Relaxed structures: SbNbS4

In SbNbS4, one Nb atom in 4 was replaced by Sn, Hf or W. All runs used one cell of 24 atoms, in which the atoms and the lattice relaxed.

Sn substituting for Nb in SbNbS4 (P-6m2), 1 in 4, relaxed in PBE+D3(BJ) (VASP):
{"group": "P-6m2", "cell": {"a": 6.957, "c": 11.925}, "sites": [["Nb", "3k", 0.5052, 0.0104, 0.5], ["S", "2h", "1/3", "2/3", 0.3755], ["S", "2i", "2/3", "1/3", 0.1454], ["S", "6n", 0.1666, 0.3333, 0.1445], ["S", "6n", 0.3551, 0.1776, 0.3681], ["Sb", "1a", 0, 0, 0], ["Sb", "3j", 0.5002, 0.0004, 0], ["Sn", "1b", 0, 0, 0.5]]}

Hf substituting for Nb in SbNbS4 (P-6m2), 1 in 4, relaxed in PBE+D3(BJ) (VASP):
{"group": "P-6m2", "cell": {"a": 6.87, "c": 12.049}, "sites": [["Hf", "1b", 0, 0, 0.5], ["Nb", "3k", 0.5053, 0.0105, 0.5], ["S", "2h", "1/3", "2/3", 0.3763], ["S", "2i", "2/3", "1/3", 0.1437], ["S", "6n", 0.1668, 0.3337, 0.144], ["S", "6n", 0.3397, 0.1698, 0.3705], ["Sb", "1a", 0, 0, 0], ["Sb", "3j", 0.0002, 0.5001, 0]]}

W substituting for Nb in SbNbS4 (P-6m2), 1 in 4, relaxed in PBE+D3(BJ) (VASP):
{"group": "P-6m2", "cell": {"a": 6.778, "c": 12.067}, "sites": [["Nb", "3k", 0.0064, 0.5032, 0.5], ["S", "2h", "1/3", "2/3", 0.3712], ["S", "2i", "2/3", "1/3", 0.1446], ["S", "6n", 0.1666, 0.3332, 0.1445], ["S", "6n", 0.3274, 0.1637, 0.3749], ["Sb", "1a", 0, 0, 0], ["Sb", "3j", 0.5, 0, 0], ["W", "1b", 0, 0, 0.5]]}
